Relaxed structures: LiScPdGe

Biaxial strain was applied to LiScPdGe in the (111) plane. Positive strain is tensile. The atoms and the rest of the lattice relaxed, so that the only stress is the imposed one.

LiScPdGe (P-43m), relaxed in PBEsol (GPAW):
{"group": "P-43m", "cell": {"a": 6.349}, "sites": [["Ge", "1a", 0, 0, 0], ["Ge", "3d", 0, 0, 0.5], ["Li", "4e", 0.2274, 0.2274, 0.2274], ["Pd", "4e", 0.2529, 0.2529, 0.7471], ["Sc", "1b", 0.5, 0.5, 0.5], ["Sc", "3c", 0, 0.5, 0.5]]}

LiScPdGe (P-43m), -0.5% biaxial strain in the (111) plane, relaxed in r2SCAN (VASP) (doubtful: the cells may differ in a second way, such as a distortion that only some of them made, so their differences needn't come from the stated change):
{"group": "R3m", "cell": {"a": 8.997, "c": 11.134}, "sites": [["Ge", "3a", 0, 0, 0.2589], ["Ge", "9b", 0.1677, 0.3354, 0.0817], ["Li", "3a", 0, 0, 0.4823], ["Li", "9b", 0.1864, 0.3728, 0.8394], ["Pd", "3a", 0, 0, 0.9954], ["Pd", "9b", 0.1688, 0.3376, 0.334], ["Sc", "3a", 0, 0, 0.7506], ["Sc", "9b", 0.167, 0.3341, 0.5825]]}

LiScPdGe (P-43m), -1% biaxial strain in the (111) plane, relaxed in r2SCAN (VASP) (doubtful: the cells may differ in a second way, such as a distortion that only some of them made, so their differences needn't come from the stated change):
{"group": "R3m", "cell": {"a": 8.951, "c": 11.186}, "sites": [["Ge", "3a", 0, 0, 0.2551], ["Ge", "9b", 0.1671, 0.3343, 0.083], ["Li", "3a", 0, 0, 0.4768], ["Li", "9b", 0.186, 0.3719, 0.8398], ["Pd", "3a", 0, 0, 0.9949], ["Pd", "9b", 0.1677, 0.3355, 0.3352], ["Sc", "3a", 0, 0, 0.7504], ["Sc", "9b", 0.1667, 0.3334, 0.583]]}

LiScPdGe (P-43m), -1% biaxial strain in the (111) plane, relaxed in PBEsol (GPAW):
{"group": "R3m", "cell": {"a": 8.889, "c": 11.087}, "sites": [["Ge", "3a", 0, 0, 0.2494], ["Ge", "9b", 0.0004, 0.5002, 0.7505], ["Li", "3a", 0, 0, 0.4764], ["Li", "9b", 0.1814, 0.3629, 0.8403], ["Pd", "3a", 0, 0, 0.9958], ["Pd", "9b", 0.1675, 0.335, 0.3353], ["Sc", "3a", 0, 0, 0.7499], ["Sc", "9b", 0.0004, 0.5002, 0.25]]}

LiScPdGe (P-43m), -1.5% biaxial strain in the (111) plane, relaxed in r2SCAN (VASP):
{"group": "R3m", "cell": {"a": 8.906, "c": 11.225}, "sites": [["Ge", "3a", 0, 0, 0.7505], ["Ge", "9b", 0.0004, 0.5002, 0.2507], ["Li", "3a", 0, 0, 0.9733], ["Li", "9b", 0.184, 0.3679, 0.3409], ["Pd", "3a", 0, 0, 0.4938], ["Pd", "9b", 0.1669, 0.3339, 0.836], ["Sc", "3a", 0, 0, 0.2499], ["Sc", "9b", 0.0007, 0.5004, 0.7499]]}

LiScPdGe (P-43m), -1.5% biaxial strain in the (111) plane, relaxed in PBEsol (GPAW):
{"group": "R3m", "cell": {"a": 8.844, "c": 11.135}, "sites": [["Ge", "3a", 0, 0, 0.7494], ["Ge", "9b", 0.0005, 0.5003, 0.2507], ["Li", "3a", 0, 0, 0.9762], ["Li", "9b", 0.1814, 0.3628, 0.3399], ["Pd", "3a", 0, 0, 0.4953], ["Pd", "9b", 0.167, 0.3341, 0.8358], ["Sc", "3a", 0, 0, 0.25], ["Sc", "9b", 0.0007, 0.5003, 0.75]]}

LiScPdGe (P-43m), -1.5% biaxial strain in the (111) plane, other dimensions held, relaxed in r2SCAN (VASP):
{"group": "R3m", "cell": {"a": 8.906, "c": 11.074}, "sites": [["Ge", "3a", 0, 0, 0.7498], ["Ge", "9b", 0.0003, 0.5001, 0.2507], ["Li", "3a", 0, 0, 0.9735], ["Li", "9b", 0.184, 0.3679, 0.3414], ["Pd", "3a", 0, 0, 0.4964], ["Pd", "9b", 0.1671, 0.3341, 0.8348], ["Sc", "3a", 0, 0, 0.2499], ["Sc", "9b", 0.0002, 0.5001, 0.7499]]}

LiScPdGe (P-43m), -1.5% biaxial strain in the (111) plane, other dimensions held, relaxed in PBEsol (GPAW):
{"group": "R3m", "cell": {"a": 8.844, "c": 10.997}, "sites": [["Ge", "3a", 0, 0, 0.7491], ["Ge", "9b", 0.0004, 0.5002, 0.2506], ["Li", "3a", 0, 0, 0.9765], ["Li", "9b", 0.1812, 0.3624, 0.3405], ["Pd", "3a", 0, 0, 0.4968], ["Pd", "9b", 0.1671, 0.3342, 0.8348], ["Sc", "3a", 0, 0, 0.2498], ["Sc", "9b", 0.0003, 0.5002, 0.75]]}
